Relaxed structures: NbAs2

Biaxial strain was applied to NbAs2 in the (100) plane. Positive strain is tensile. The atoms and the rest of the lattice relaxed, so that the only stress is the imposed one.

NbAs2 (C2/m), relaxed in SOGGA (VASP):
{"group": "C2/m", "cell": {"a": 9.307, "b": 3.341, "c": 7.743, "beta": 119.41}, "sites": [["As", "4i", 0.0948, 0.5, 0.8905], ["As", "4i", 0.141, 0, 0.5278], ["Nb", "4i", 0.1567, 0, 0.1952]]}

NbAs2 (C2/m), -1% biaxial strain in the (100) plane, relaxed in r2SCAN (VASP):
{"group": "C2/m", "cell": {"a": 9.379, "b": 3.381, "c": 7.758, "beta": 119.0}, "sites": [["As", "4i", 0.0944, 0.5, 0.8929], ["As", "4i", 0.1404, 0, 0.5293], ["Nb", "4i", 0.1572, 0, 0.1964]]}

NbAs2 (C2/m), -1% biaxial strain in the (100) plane, relaxed in PBEsol (GPAW):
{"group": "C2/m", "cell": {"a": 9.34, "b": 3.33, "c": 7.692, "beta": 118.93}, "sites": [["As", "4i", 0.0942, 0.5, 0.8896], ["As", "4i", 0.1411, 0, 0.5291], ["Nb", "4i", 0.1566, 0, 0.1953]]}

NbAs2 (C2/m), -1% biaxial strain in the (100) plane, relaxed in SOGGA (VASP):
{"group": "C2/m", "cell": {"a": 9.322, "b": 3.308, "c": 7.665, "beta": 118.92}, "sites": [["As", "4i", 0.0944, 0.5, 0.8886], ["As", "4i", 0.1409, 0, 0.5288], ["Nb", "4i", 0.1567, 0, 0.1952]]}

NbAs2 (C2/m), -2% biaxial strain in the (100) plane, relaxed in r2SCAN (VASP):
{"group": "C2/m", "cell": {"a": 9.388, "b": 3.346, "c": 7.679, "beta": 118.57}, "sites": [["As", "4i", 0.0936, 0.5, 0.8907], ["As", "4i", 0.1399, 0, 0.5298], ["Nb", "4i", 0.1573, 0, 0.1961]]}

NbAs2 (C2/m), -2% biaxial strain in the (100) plane, relaxed in PBEsol (GPAW):
{"group": "C2/m", "cell": {"a": 9.358, "b": 3.296, "c": 7.614, "beta": 118.46}, "sites": [["As", "4i", 0.0937, 0.5, 0.8876], ["As", "4i", 0.1407, 0, 0.5299], ["Nb", "4i", 0.1569, 0, 0.1952]]}

NbAs2 (C2/m), -2% biaxial strain in the (100) plane, relaxed in SOGGA (VASP):
{"group": "C2/m", "cell": {"a": 9.338, "b": 3.275, "c": 7.587, "beta": 118.44}, "sites": [["As", "4i", 0.0937, 0.5, 0.8864], ["As", "4i", 0.1405, 0, 0.5296], ["Nb", "4i", 0.1569, 0, 0.195]]}

NbAs2 (C2/m), -3% biaxial strain in the (100) plane, relaxed in r2SCAN (VASP):
{"group": "C2/m", "cell": {"a": 9.407, "b": 3.312, "c": 7.601, "beta": 118.07}, "sites": [["As", "4i", 0.0931, 0.5, 0.8888], ["As", "4i", 0.1398, 0, 0.5307], ["Nb", "4i", 0.1576, 0, 0.1962]]}

NbAs2 (C2/m), -3% biaxial strain in the (100) plane, relaxed in PBEsol (GPAW):
{"group": "C2/m", "cell": {"a": 9.376, "b": 3.263, "c": 7.537, "beta": 117.98}, "sites": [["As", "4i", 0.0931, 0.5, 0.8855], ["As", "4i", 0.1403, 0, 0.5307], ["Nb", "4i", 0.1571, 0, 0.1951]]}

NbAs2 (C2/m), -3% biaxial strain in the (100) plane, relaxed in SOGGA (VASP):
{"group": "C2/m", "cell": {"a": 9.355, "b": 3.241, "c": 7.51, "beta": 117.97}, "sites": [["As", "4i", 0.093, 0.5, 0.8842], ["As", "4i", 0.1401, 0, 0.5304], ["Nb", "4i", 0.1571, 0, 0.1948]]}

NbAs2 (C2/m), -3% biaxial strain in the (100) plane, relaxed in LDA (Quantum ESPRESSO):
{"group": "C2/m", "cell": {"a": 9.338, "b": 3.251, "c": 7.498, "beta": 117.98}, "sites": [["As", "4i", 0.0928, 0.5, 0.8852], ["As", "4i", 0.1402, 0, 0.531], ["Nb", "4i", 0.1573, 0, 0.1951]]}

NbAs2 (C2/m), -3% biaxial strain in the (100) plane, other dimensions held, relaxed in r2SCAN (VASP):
{"group": "C2/m", "cell": {"a": 9.303, "b": 3.312, "c": 7.601, "beta": 118.72}, "sites": [["As", "4i", 0.0933, 0.5, 0.8886], ["As", "4i", 0.1394, 0, 0.5294], ["Nb", "4i", 0.1576, 0, 0.1959]]}

NbAs2 (C2/m), -3% biaxial strain in the (100) plane, other dimensions held, relaxed in PBEsol (GPAW):
{"group": "C2/m", "cell": {"a": 9.263, "b": 3.263, "c": 7.537, "beta": 118.67}, "sites": [["As", "4i", 0.0933, 0.5, 0.8852], ["As", "4i", 0.14, 0, 0.5293], ["Nb", "4i", 0.1571, 0, 0.1948]]}

NbAs2 (C2/m), -3% biaxial strain in the (100) plane, other dimensions held, relaxed in SOGGA (VASP):
{"group": "C2/m", "cell": {"a": 9.24, "b": 3.241, "c": 7.51, "beta": 118.66}, "sites": [["As", "4i", 0.0933, 0.5, 0.8841], ["As", "4i", 0.1398, 0, 0.5289], ["Nb", "4i", 0.1571, 0, 0.1946]]}
